Relaxed structures: FeNiB2

One point defect at a time was put into FeNiB2: B vacancy (next to 2 B, 3 Fe and 4 Ni); Fe vacancy; B-on-Ni antisite. The perfect cell has 32 atoms. Its lattice was held, and the atoms relaxed.

A neutral B vacancy (next to 2 B, 3 Fe and 4 Ni) in FeNiB2 (Pmn21), 32-atom cell, spin-polarized, relaxed in PBE:
31
Lattice="0 5.196 3.9597 0 -5.196 3.9597 6.1487 0 3.9597" pbc="T T T"
Fe 0 0.314 0.495
Fe 1.549 -0.358 2.492
B 0 1.113 2.477
Ni 1.542 -2.988 3.462
B 0 -1.42 3.454
B 3.105 -1.427 3.475
Ni 1.568 2.211 3.482
B 1.535 -1.073 4.419
B 4.619 -1.096 4.443
B 1.53 4.1 4.443
Fe 0 0.364 4.465
Fe 3.11 0.358 4.465
Ni 0 -2.228 5.4
B 1.535 1.43 5.437
Ni 0 3.018 5.424
B 1.529 -3.751 5.476
Ni 3.055 -2.209 5.461
B 4.62 1.445 5.476
Ni 3.093 2.987 5.461
B 3.089 -4.134 6.413
B 0 1.075 6.404
B 3.06 1.062 6.413
Fe 1.496 -0.365 6.453
Fe 4.6 -0.358 6.452
Ni 4.607 -2.988 7.422
B 3.043 -1.427 7.434
Ni 4.581 2.211 7.442
B 4.613 -1.073 8.379
Fe 3.039 0.358 8.425
B 4.613 1.43 9.397
Fe 4.653 -0.365 10.413

A neutral Fe vacancy in FeNiB2 (Pmn21), 32-atom cell, relaxed in PBE:
31
Lattice="0 5.196 3.9597 0 -5.196 3.9597 6.1487 0 3.9597" pbc="T T T"
Fe 0.079 0.364 0.476
Fe 1.537 -0.357 2.475
B 0.006 1.084 2.45
Ni 1.537 -2.993 3.408
B 0.002 -1.407 3.476
B 3.073 -1.407 3.476
Ni 1.537 2.256 3.49
B 0.014 3.79 3.479
B 4.602 -1.061 4.444
B 1.537 -1.039 4.381
B 1.537 4.108 4.429
Fe 0.01 0.367 4.478
Fe 3.064 0.367 4.478
B 4.622 1.41 5.449
B 1.537 -3.739 5.468
Ni 0.06 -2.173 5.462
Ni 3.015 -2.173 5.462
B 1.537 1.25 5.495
Ni 3.11 2.978 5.453
B 3.068 -4.112 6.41
B 0.014 1.034 6.403
B 3.06 1.034 6.403
Fe 4.59 -0.37 6.452
Ni 4.617 -2.979 7.436
B 3.061 -1.406 7.439
Ni 4.606 2.217 7.436
B 4.621 -1.061 8.404
Fe 2.995 0.364 8.395
B 4.601 1.41 9.409
Ni 6.113 2.978 9.412
Fe 4.633 -0.37 10.412
